Relaxed structures: InGaAlN3

In InGaAlN3, one In atom in 4 (site 2 of 2) was replaced by Zn or Pb. All runs used one cell of 24 atoms, in which the atoms and the lattice relaxed.

Zn substituting for In (site 2 of 2) in InGaAlN3 (Cm), 1 in 4, spin-polarized, relaxed in PBE:
24
Lattice="0.0005 -6.4943 -0.0018 -5.7289 -3.2467 0.0064 -2.837 1.6216 -8.0069" pbc="T T T"
Al -2.858 -1.627 -8.001
In -5.661 -0.028 -7.987
N -2.861 -4.868 -6.058
N -2.87 -1.628 -6.038
N -5.722 -3.245 -5.891
N -5.712 -6.499 -5.849
Ga -4.746 -4.854 -5.318
Ga -1.903 -3.25 -5.28
Ga -4.749 -1.644 -5.301
Ga -1.895 0 -5.333
N -4.884 -4.799 -3.393
N -4.885 -1.698 -3.382
N -1.803 -3.249 -3.296
N -1.76 -0.001 -3.33
Al -6.647 -8.114 -2.684
In -3.813 -6.497 -2.702
Al -6.647 -4.876 -2.683
Zn -3.791 -3.248 -2.7
N -0.8 -4.867 -0.739
N -4 -3.24 -0.705
N -0.802 -1.626 -0.734
N -3.989 -6.498 -0.589
In -2.825 -4.842 -0.014
Al -5.732 -3.244 -0.023

Pb substituting for In (site 2 of 2) in InGaAlN3 (Cm), 1 in 4, relaxed in PBE:
24
Lattice="-0.0001 -6.6061 -0.0006 -5.8049 -3.3031 0.0224 -2.8529 1.6507 -8.1186" pbc="T T T"
Al -2.903 -4.955 -8.089
In -5.716 -3.316 -8.067
In -5.707 0.012 -8.088
N -2.911 -4.954 -6.108
N -2.891 -1.652 -6.138
N -5.757 -6.603 -5.965
N -5.775 -3.308 -5.934
Ga -7.682 -6.607 -5.419
Ga -4.825 -4.958 -5.397
Ga -7.705 -3.303 -5.388
Ga -4.817 -1.651 -5.417
N -5.007 -4.99 -3.468
N -5.001 -1.623 -3.481
N -1.646 -3.3 -3.432
N -1.769 0 -3.373
Al -6.722 -8.265 -2.708
In -3.849 -6.608 -2.723
Al -6.724 -4.946 -2.705
Pb -3.824 -3.307 -2.691
N -0.817 -4.956 -0.752
N -0.811 -1.648 -0.756
N -4.049 -6.605 -0.598
N -4.071 -3.303 -0.463
Al -0.015 -3.302 -0.013
